Relaxed structures: TiC

In TiC, a fraction x of the Ti atoms was replaced by Nb. Every composition used one cell of 8 atoms with 4 of these sites, and the atoms and the lattice relaxed.

Ti3NbC4 (Pm-3m), relaxed in PBEsol (Quantum ESPRESSO):
{"group": "Pm-3m", "cell": {"a": 4.337}, "sites": [["C", "1b", 0.5, 0.5, 0.5], ["C", "3d", 0, 0, 0.5], ["Nb", "1a", 0, 0, 0], ["Ti", "3c", 0, 0.5, 0.5]]}

TiNb3C4 (Pm-3m), relaxed in PBEsol (Quantum ESPRESSO):
{"group": "Pm-3m", "cell": {"a": 4.413}, "sites": [["C", "1a", 0, 0, 0], ["C", "3c", 0, 0.5, 0.5], ["Nb", "3d", 0, 0, 0.5], ["Ti", "1b", 0.5, 0.5, 0.5]]}
